Relaxed structures: HfZr2NbO8

A uniaxial stress strained HfZr2NbO8 along [001]. Positive strain is tensile. Indices refer to the conventional cell of the ordered crystal (Pmm2). On the tetragonal axes of the simpler crystal in which Nb and Zr aren't told apart, [001] is of the type <001>. The atoms and the rest of the lattice relaxed, so that the only stress is the imposed one.

HfZr2NbO8 (Pmm2), -1.6% uniaxial strain along [001], relaxed in PBE (Quantum ESPRESSO):
{"group": "Pmm2", "cell": {"a": 3.607, "b": 3.607, "c": 10.269}, "sites": [["Hf", "1d", 0.5, 0.5, 0.2473], ["Nb", "1a", 0, 0, 0.0004], ["O", "1b", 0, 0.5, 0.0965], ["O", "1b", 0, 0.5, 0.347], ["O", "1b", 0, 0.5, 0.6004], ["O", "1b", 0, 0.5, 0.8541], ["O", "1c", 0.5, 0, 0.1472], ["O", "1c", 0.5, 0, 0.3982], ["O", "1c", 0.5, 0, 0.6518], ["O", "1c", 0.5, 0, 0.9049], ["Zr", "1a", 0, 0, 0.4995], ["Zr", "1d", 0.5, 0.5, 0.7527]]}

HfZr2NbO8 (Pmm2), -0.8% uniaxial strain along [001], relaxed in PBE (Quantum ESPRESSO):
{"group": "Pmm2", "cell": {"a": 3.604, "b": 3.604, "c": 10.352}, "sites": [["Hf", "1d", 0.5, 0.5, 0.7527], ["Nb", "1a", 0, 0, 0.9996], ["O", "1b", 0, 0.5, 0.0938], ["O", "1b", 0, 0.5, 0.347], ["O", "1b", 0, 0.5, 0.6006], ["O", "1b", 0, 0.5, 0.8515], ["O", "1c", 0.5, 0, 0.1472], ["O", "1c", 0.5, 0, 0.4008], ["O", "1c", 0.5, 0, 0.6543], ["O", "1c", 0.5, 0, 0.9047], ["Zr", "1a", 0, 0, 0.5005], ["Zr", "1d", 0.5, 0.5, 0.2473]]}

HfZr2NbO8 (Pmm2), +0.8% uniaxial strain along [001], relaxed in PBE (Quantum ESPRESSO):
{"group": "Pmm2", "cell": {"a": 3.598, "b": 3.598, "c": 10.519}, "sites": [["Hf", "1d", 0.5, 0.5, 0.2474], ["Nb", "1a", 0, 0, 0.0005], ["O", "1b", 0, 0.5, 0.093], ["O", "1b", 0, 0.5, 0.3434], ["O", "1b", 0, 0.5, 0.5968], ["O", "1b", 0, 0.5, 0.8504], ["O", "1c", 0.5, 0, 0.1509], ["O", "1c", 0.5, 0, 0.4017], ["O", "1c", 0.5, 0, 0.6553], ["O", "1c", 0.5, 0, 0.9086], ["Zr", "1a", 0, 0, 0.4994], ["Zr", "1d", 0.5, 0.5, 0.7526]]}

HfZr2NbO8 (Pmm2), +1.6% uniaxial strain along [001], relaxed in PBE (Quantum ESPRESSO):
{"group": "Pmm2", "cell": {"a": 3.595, "b": 3.596, "c": 10.603}, "sites": [["Hf", "1d", 0.5, 0.5, 0.2474], ["Nb", "1a", 0, 0, 0.0006], ["O", "1b", 0, 0.5, 0.0918], ["O", "1b", 0, 0.5, 0.3423], ["O", "1b", 0, 0.5, 0.5956], ["O", "1b", 0, 0.5, 0.8492], ["O", "1c", 0.5, 0, 0.1521], ["O", "1c", 0.5, 0, 0.4028], ["O", "1c", 0.5, 0, 0.6564], ["O", "1c", 0.5, 0, 0.9098], ["Zr", "1a", 0, 0, 0.4994], ["Zr", "1d", 0.5, 0.5, 0.7525]]}

HfZr2NbO8 (Pmm2), +1.6% uniaxial strain along [001], other dimensions held, relaxed in PBE (Quantum ESPRESSO):
{"group": "Pmm2", "cell": {"a": 3.601, "b": 3.601, "c": 10.603}, "sites": [["Hf", "1d", 0.5, 0.5, 0.2474], ["Nb", "1a", 0, 0, 0.0006], ["O", "1b", 0, 0.5, 0.0916], ["O", "1b", 0, 0.5, 0.3421], ["O", "1b", 0, 0.5, 0.5954], ["O", "1b", 0, 0.5, 0.849], ["O", "1c", 0.5, 0, 0.1523], ["O", "1c", 0.5, 0, 0.403], ["O", "1c", 0.5, 0, 0.6566], ["O", "1c", 0.5, 0, 0.91], ["Zr", "1a", 0, 0, 0.4994], ["Zr", "1d", 0.5, 0.5, 0.7525]]}
